Computed properties of SnPt2S2Te3Se (Cm)

SnPt2S2Te3Se was modelled from HfPt2S2Se4 (C2/m; itself made from PtSe2 by substitution) by replacing Hf by Sn, then replacing 75% of the Se by Te in an ordered pattern.

Our DFT code relaxed the cell in r2SCAN+D3(BJ), with our DFT code's soft PAW datasets, plane waves to 500 eV, Gaussian smearing of 0.1 eV. A copy was also relaxed with the hybrid HSE06+D3(BJ) (our DFT code).

Computing times, on virtual CPUs of a shared AMD EPYC server
Method | k-points | One run
r2SCAN+D3(BJ) (our DFT code) | 8×8×4 | 3.2 min on 1 CPU
rMS-RPBEl (VASP) | 8×8×4 | not given
HSE06+D3(BJ) (our DFT code) | 8×8×4 | 2 min on 8 CPUs
One run is the wall time to compute the 9-atom cell from scratch, at fixed geometry with those k-points, plus any analysis of its bands, orbitals and charges, which differs between methods.

The formation energy's elemental references include the S8 molecule. HSE06+D3(BJ) (our DFT code): In tests on layered crystals, this functional made a layer's own lattice about 1% too small, and put the layers about 3% too close. HSE06+D3(BJ) tends to make a metal's bands too wide and its moments too large, so a GGA is often nearer to measurement. The density of states is a broadened average over interpolated bands, and can be 20% or more from the value at the Fermi level itself.

The crystal is monoclinic (Cm). Its primitive cell in JSON:
{"lattice_angstrom": [[6.5843, -1.9416, 0.1165], [6.5843, 1.9416, 0.1165], [-1.8569, 0.0, 8.6154]], "species": ["S", "S", "Te", "Te", "Te", "Se", "Sn", "Pt", "Pt"], "fractional": [[0.491, 0.491, 0.708], [0.5053, 0.5053, 0.3027], [0.8672, 0.8672, 0.9812], [0.2104, 0.2104, 0.6423], [0.7814, 0.7814, 0.3538], [0.1487, 0.1487, 0.01], [0.9946, 0.9946, 0.5035], [0.6728, 0.6728, 0.8283], [0.3287, 0.3287, 0.1701]]}

Property | r2SCAN+D3(BJ) | HSE06+D3(BJ)
Formation energy (eV/atom) | −0.430 | −0.460
Volume per atom (Å³) | 24.57 | 22.12
Density of states within 0.4 eV of E_F (states/eV per atom) | 0.19 | 0.16

It has no band gap in r2SCAN+D3(BJ), and the states at the Fermi level are mainly Te p and Pt d. It has none in HSE06+D3(BJ) either.

At 0 K, r2SCAN+D3(BJ) finds no imaginary vibration at the zone centre. Its r2SCAN+D3(BJ) energy of mixing from SnPt2S2Se4 and SnPt2S2Te4 in the C2/m structure is +23 meV/atom.